Relaxed structures: In2PAs

In In2PAs, one In atom in 14 (next to 3 As and 1 P) was replaced by Si, Sn or Pb. All runs used one cell of 28 atoms, in which the atoms and the lattice relaxed.

Si substituting for In (next to 3 As and 1 P) in In2PAs (R3m), 1 in 14, relaxed in r2SCAN (VASP):
{"group": "R3", "cell": {"a": 11.16, "c": 20.843}, "sites": [["As", "3a", 0, 0, 0.9822], ["As", "9b", 0.053, 0.2375, 0.6464], ["As", "9b", 0.1575, 0.7093, 0.9857], ["In", "3a", 0, 0, 0.856], ["In", "9b", 0.048, 0.2414, 0.0261], ["In", "9b", 0.0489, 0.2374, 0.5191], ["In", "9b", 0.1461, 0.7205, 0.3614], ["In", "9b", 0.1463, 0.713, 0.8564], ["P", "3a", 0, 0, 0.47], ["P", "9b", 0.0474, 0.2388, 0.1484], ["P", "9b", 0.14, 0.7107, 0.4838], ["Si", "3a", 0, 0, 0.3601]]}

Si substituting for In (next to 3 As and 1 P) in In2PAs (R3m), 1 in 14, relaxed in PBE (VASP):
{"group": "R3", "cell": {"a": 11.281, "c": 21.065}, "sites": [["As", "3a", 0, 0, 0.0177], ["As", "9b", 0.0426, 0.8241, 0.681], ["As", "9b", 0.1491, 0.4292, 0.0203], ["In", "3a", 0, 0, 0.144], ["In", "9b", 0.0462, 0.8131, 0.8104], ["In", "9b", 0.0542, 0.8131, 0.305], ["In", "9b", 0.1397, 0.4251, 0.6404], ["In", "9b", 0.1447, 0.429, 0.1479], ["P", "3a", 0, 0, 0.5301], ["P", "9b", 0.0438, 0.8067, 0.1828], ["P", "9b", 0.142, 0.4279, 0.5183], ["Si", "3a", 0, 0, 0.6398]]}

Sn substituting for In (next to 3 As and 1 P) in In2PAs (R3m), 1 in 14, relaxed in r2SCAN (VASP):
{"group": "R3", "cell": {"a": 11.247, "c": 21.021}, "sites": [["As", "3a", 0, 0, 0.0184], ["As", "9b", 0.0478, 0.8088, 0.6852], ["As", "9b", 0.1449, 0.4285, 0.0189], ["In", "3a", 0, 0, 0.1445], ["In", "9b", 0.0473, 0.8102, 0.8125], ["In", "9b", 0.0496, 0.8126, 0.306], ["In", "9b", 0.1415, 0.4298, 0.6397], ["In", "9b", 0.1419, 0.4266, 0.145], ["P", "3a", 0, 0, 0.5186], ["P", "9b", 0.0468, 0.8092, 0.1842], ["P", "9b", 0.1426, 0.4283, 0.5179], ["Sn", "3a", 0, 0, 0.6407]]}

Sn substituting for In (next to 3 As and 1 P) in In2PAs (R3m), 1 in 14, relaxed in PBE (VASP):
{"group": "R3", "cell": {"a": 11.367, "c": 21.237}, "sites": [["As", "3a", 0, 0, 0.5531], ["As", "9b", 0.0498, 0.2381, 0.2192], ["As", "9b", 0.1419, 0.7144, 0.5529], ["In", "3a", 0, 0, 0.4268], ["In", "9b", 0.0449, 0.2369, 0.5986], ["In", "9b", 0.0487, 0.2401, 0.0928], ["In", "9b", 0.1437, 0.7139, 0.4255], ["In", "9b", 0.1462, 0.7164, 0.9324], ["P", "3a", 0, 0, 0.0527], ["P", "9b", 0.0475, 0.2383, 0.7202], ["P", "9b", 0.1425, 0.7133, 0.054], ["Sn", "3a", 0, 0, 0.9307]]}

Pb substituting for In (next to 3 As and 1 P) in In2PAs (R3m), 1 in 14, relaxed in r2SCAN (VASP):
{"group": "R3", "cell": {"a": 11.278, "c": 21.031}, "sites": [["As", "3a", 0, 0, 0.0186], ["As", "9b", 0.0502, 0.8017, 0.6874], ["As", "9b", 0.1426, 0.4278, 0.0179], ["In", "3a", 0, 0, 0.1451], ["In", "9b", 0.0477, 0.8116, 0.307], ["In", "9b", 0.0483, 0.8089, 0.8132], ["In", "9b", 0.1413, 0.4264, 0.1437], ["In", "9b", 0.1429, 0.4311, 0.6395], ["P", "3a", 0, 0, 0.5122], ["P", "9b", 0.0485, 0.8105, 0.185], ["P", "9b", 0.1432, 0.4283, 0.5174], ["Pb", "3a", 0, 0, 0.6408]]}

Pb substituting for In (next to 3 As and 1 P) in In2PAs (R3m), 1 in 14, relaxed in PBE (VASP):
{"group": "R3", "cell": {"a": 11.398, "c": 21.271}, "sites": [["As", "3a", 0, 0, 0.5528], ["As", "9b", 0.0485, 0.2386, 0.22], ["As", "9b", 0.1354, 0.7166, 0.551], ["In", "3a", 0, 0, 0.4263], ["In", "9b", 0.0447, 0.2355, 0.5988], ["In", "9b", 0.0482, 0.2401, 0.094], ["In", "9b", 0.1425, 0.7148, 0.4248], ["In", "9b", 0.1455, 0.7148, 0.9317], ["P", "3a", 0, 0, 0.058], ["P", "9b", 0.048, 0.2383, 0.7206], ["P", "9b", 0.1436, 0.7149, 0.0534], ["Pb", "3a", 0, 0, 0.9303]]}
